Tetragonal Cu2HgPbTe4 from first principles

This crystal was modelled from Cu2HgSiTe4 (I-42m) by replacing Si by Pb.

VASP relaxed the cell in r2SCAN, with PBE PAW potentials (Cu, Te, Hg, Pb_d), a 500 eV cutoff, Gaussian smearing of 0.1 eV. A copy was also relaxed with the machine-learned potential PET-MAD-S 1.6.

Computing times, on virtual CPUs of a shared server
Method | k-points | One run
r2SCAN (VASP) | 8×8×8 | not given
r2SCAN (GPAW) | 8×8×8 | 5.6 min on 8 CPUs
PET-MAD-S 1.6 | n/a | under 1 s on 1 CPU
One run is the wall time to compute the 8-atom cell from scratch, at fixed geometry with those k-points, plus any analysis of its bands, orbitals and charges, which differs between methods.

The density of states is a broadened average over interpolated bands, and can be 20% or more from the value at the Fermi level itself.

The crystal is tetragonal (I-42m). Its primitive cell in fractional coordinates:
a, b, c = 7.703, 7.703, 7.703 Å; α, β, γ = 131.75°, 131.75°, 70.63°
Pb 0.5 0.5 0
Cu 0.75 0.25 0.5
Cu 0.25 0.75 0.5
Te 0.902 0.3902 0
Te 0.3902 0.902 0
Te 0.098 0.098 0.4882
Te 0.6098 0.6098 0.5118
Hg 0 0 0

Property | r2SCAN | PET-MAD-S 1.6
Formation energy (eV/atom) | −0.161 | −0.163
Volume per atom (Å³) | 31.15 | 31.39
Bulk modulus (GPa) | n/a | 44
Density of states at E_F (states/eV per atom) | 0.24 | n/a

It has no band gap in r2SCAN, and the states at the Fermi level are mainly Te p and Cu d.

At 0 K, PET-MAD-S 1.6 finds no imaginary vibration in a supercell of 64 atoms.